Relaxed structures: Co4Ni3Ag

One point defect at a time was put into Co4Ni3Ag: Ag-on-Co antisite (next to 4 Ag, 6 Co and 2 Ni); Ni vacancy (next to 8 Co and 4 Ni); Ni-on-Ag antisite. The perfect cell has 32 atoms. Its lattice was held, and the atoms relaxed.

Co4Ni3Ag (P2/m), spin-polarized, relaxed in r2SCAN+rVV10:
{"group": "P2/m", "cell": {"a": 4.435, "b": 2.51, "c": 8.337, "beta": 100.74}, "sites": [["Ag", "1h", 0.5, 0.5, 0.5], ["Co", "1b", 0, 0.5, 0], ["Co", "1c", 0, 0, 0.5], ["Co", "2n", 0.2324, 0.5, 0.7551], ["Ni", "1d", 0.5, 0, 0], ["Ni", "2m", 0.2482, 0, 0.2345]]}

A neutral Ag-on-Co antisite (next to 4 Ag, 6 Co and 2 Ni) in Co4Ni3Ag (P2/m), 32-atom cell, spin-polarized, relaxed in r2SCAN:
{"group": "C2/m", "cell": {"a": 8.912, "b": 10.074, "c": 8.715, "beta": 109.4}, "sites": [["Ag", "2d", 0, 0.5, 0.5], ["Ag", "8j", 0.2474, 0.126, 0.5002], ["Co", "2c", 0, 0, 0.5], ["Co", "4h", 0, 0.2431, 0.5], ["Co", "8j", 0.0112, 0.3693, 0.7641], ["Co", "8j", 0.0117, 0.1241, 0.7567], ["Co", "8j", 0.2492, 0.1254, 0.9978], ["Ni", "2a", 0, 0, 0], ["Ni", "2b", 0, 0.5, 0], ["Ni", "4g", 0, 0.2474, 0], ["Ni", "4i", 0.2409, 0, 0.2297], ["Ni", "4i", 0.2427, 0.5, 0.2348], ["Ni", "8j", 0.2421, 0.2496, 0.234]]}

A neutral Ag-on-Co antisite (next to 4 Ag, 6 Co and 2 Ni) in Co4Ni3Ag (P2/m), 32-atom cell, spin-polarized, relaxed in PBEsol:
{"group": "C2/m", "cell": {"a": 8.779, "b": 10.038, "c": 8.654, "beta": 109.51}, "sites": [["Ag", "2d", 0, 0.5, 0.5], ["Ag", "8j", 0.2471, 0.1261, 0.5008], ["Co", "2c", 0, 0, 0.5], ["Co", "4h", 0, 0.2439, 0.5], ["Co", "8j", 0.0108, 0.3697, 0.7636], ["Co", "8j", 0.0109, 0.1243, 0.7556], ["Co", "8j", 0.2497, 0.125, 0.9985], ["Ni", "2a", 0, 0, 0], ["Ni", "2b", 0, 0.5, 0], ["Ni", "4g", 0, 0.2483, 0], ["Ni", "4i", 0.2419, 0, 0.2309], ["Ni", "4i", 0.245, 0.5, 0.2354], ["Ni", "8j", 0.2458, 0.2486, 0.2353]]}

A neutral Ag-on-Co antisite (next to 4 Ag, 6 Co and 2 Ni) in Co4Ni3Ag (P2/m), 32-atom cell, spin-polarized, relaxed in r2SCAN+rVV10:
{"group": "C2/m", "cell": {"a": 8.87, "b": 10.042, "c": 8.683, "beta": 109.38}, "sites": [["Ag", "2d", 0, 0.5, 0.5], ["Ag", "8j", 0.2474, 0.126, 0.5002], ["Co", "2c", 0, 0, 0.5], ["Co", "4h", 0, 0.2434, 0.5], ["Co", "8j", 0.011, 0.3695, 0.7638], ["Co", "8j", 0.0115, 0.1241, 0.7565], ["Co", "8j", 0.2493, 0.1253, 0.9979], ["Ni", "2a", 0, 0, 0], ["Ni", "2b", 0, 0.5, 0], ["Ni", "4g", 0, 0.2475, 0], ["Ni", "4i", 0.241, 0, 0.2301], ["Ni", "4i", 0.2428, 0.5, 0.2351], ["Ni", "8j", 0.2423, 0.2495, 0.2343]]}

A neutral Ni vacancy (next to 8 Co and 4 Ni) in Co4Ni3Ag (P2/m), 32-atom cell, spin-polarized, relaxed in r2SCAN:
{"group": "C2/m", "cell": {"a": 8.912, "b": 10.074, "c": 8.715, "beta": 109.4}, "sites": [["Ag", "8j", 0.25, 0.1249, 0.4978], ["Co", "2c", 0, 0, 0.5], ["Co", "2d", 0, 0.5, 0.5], ["Co", "4h", 0, 0.2483, 0.5], ["Co", "8j", 0.0117, 0.3746, 0.755], ["Co", "8j", 0.0118, 0.1235, 0.7586], ["Co", "8j", 0.2482, 0.1247, 0.9993], ["Ni", "2b", 0, 0.5, 0], ["Ni", "4g", 0, 0.2503, 0], ["Ni", "4i", 0.234, 0, 0.2265], ["Ni", "4i", 0.2439, 0.5, 0.2359], ["Ni", "8j", 0.243, 0.2502, 0.2335]]}

A neutral Ni vacancy (next to 8 Co and 4 Ni) in Co4Ni3Ag (P2/m), 32-atom cell, spin-polarized, relaxed in PBEsol:
{"group": "C2/m", "cell": {"a": 8.779, "b": 10.038, "c": 8.654, "beta": 109.51}, "sites": [["Ag", "8j", 0.2498, 0.3751, 0.5007], ["Co", "2c", 0, 0, 0.5], ["Co", "2d", 0, 0.5, 0.5], ["Co", "4h", 0, 0.2485, 0.5], ["Co", "8j", 0.0109, 0.1237, 0.7583], ["Co", "8j", 0.0129, 0.3762, 0.7551], ["Co", "8j", 0.2497, 0.1251, 0.9993], ["Ni", "2b", 0, 0.5, 0], ["Ni", "4g", 0, 0.2515, 0], ["Ni", "4i", 0.2359, 0, 0.2291], ["Ni", "4i", 0.2464, 0.5, 0.2358], ["Ni", "8j", 0.2444, 0.249, 0.2346]]}

A neutral Ni vacancy (next to 8 Co and 4 Ni) in Co4Ni3Ag (P2/m), 32-atom cell, spin-polarized, relaxed in r2SCAN+rVV10:
{"group": "C2/m", "cell": {"a": 8.87, "b": 10.042, "c": 8.683, "beta": 109.38}, "sites": [["Ag", "8j", 0.25, 0.1249, 0.4978], ["Co", "2c", 0, 0, 0.5], ["Co", "2d", 0, 0.5, 0.5], ["Co", "4h", 0, 0.2483, 0.5], ["Co", "8j", 0.0115, 0.1234, 0.7588], ["Co", "8j", 0.0116, 0.3747, 0.7548], ["Co", "8j", 0.248, 0.1246, 0.9993], ["Ni", "2b", 0, 0.5, 0], ["Ni", "4g", 0, 0.2502, 0], ["Ni", "4i", 0.2338, 0, 0.2267], ["Ni", "4i", 0.2438, 0.5, 0.2362], ["Ni", "8j", 0.2431, 0.2503, 0.2338]]}

A neutral Ni-on-Ag antisite in Co4Ni3Ag (P2/m), 32-atom cell, spin-polarized, relaxed in r2SCAN:
{"group": "C2/m", "cell": {"a": 8.912, "b": 10.074, "c": 8.715, "beta": 109.4}, "sites": [["Ag", "2d", 0, 0.5, 0.5], ["Ag", "4h", 0, 0.2467, 0.5], ["Co", "2a", 0, 0, 0], ["Co", "2b", 0, 0.5, 0], ["Co", "4g", 0, 0.2477, 0], ["Co", "4i", 0.2396, 0, 0.2422], ["Co", "4i", 0.2473, 0.5, 0.2539], ["Co", "8j", 0.2387, 0.2487, 0.2441], ["Co", "8j", 0.2419, 0.1203, 0.4956], ["Ni", "2c", 0, 0, 0.5], ["Ni", "8j", 0.0046, 0.3744, 0.7653], ["Ni", "8j", 0.0078, 0.121, 0.7601], ["Ni", "8j", 0.249, 0.3748, 0.0015]]}

A neutral Ni-on-Ag antisite in Co4Ni3Ag (P2/m), 32-atom cell, spin-polarized, relaxed in PBEsol:
{"group": "C2/m", "cell": {"a": 8.779, "b": 10.038, "c": 8.654, "beta": 109.51}, "sites": [["Ag", "2d", 0, 0.5, 0.5], ["Ag", "4h", 0, 0.2465, 0.5], ["Co", "2a", 0, 0, 0], ["Co", "2b", 0, 0.5, 0], ["Co", "4g", 0, 0.2482, 0], ["Co", "4i", 0.2406, 0, 0.2429], ["Co", "4i", 0.2471, 0.5, 0.2522], ["Co", "8j", 0.2391, 0.2486, 0.2447], ["Co", "8j", 0.2429, 0.1206, 0.4975], ["Ni", "2c", 0, 0, 0.5], ["Ni", "8j", 0.0024, 0.3746, 0.7643], ["Ni", "8j", 0.0042, 0.1216, 0.7592], ["Ni", "8j", 0.2494, 0.3749, 0.0013]]}

A neutral Ni-on-Ag antisite in Co4Ni3Ag (P2/m), 32-atom cell, spin-polarized, relaxed in r2SCAN+rVV10:
{"group": "C2/m", "cell": {"a": 8.87, "b": 10.042, "c": 8.683, "beta": 109.38}, "sites": [["Ag", "2d", 0, 0.5, 0.5], ["Ag", "4h", 0, 0.2467, 0.5], ["Co", "2a", 0, 0, 0], ["Co", "2b", 0, 0.5, 0], ["Co", "4g", 0, 0.2477, 0], ["Co", "4i", 0.2399, 0, 0.2423], ["Co", "4i", 0.2472, 0.5, 0.2537], ["Co", "8j", 0.2389, 0.2487, 0.2442], ["Co", "8j", 0.242, 0.1205, 0.4957], ["Ni", "2c", 0, 0, 0.5], ["Ni", "8j", 0.0045, 0.3744, 0.765], ["Ni", "8j", 0.0076, 0.1211, 0.7599], ["Ni", "8j", 0.249, 0.3748, 0.0016]]}
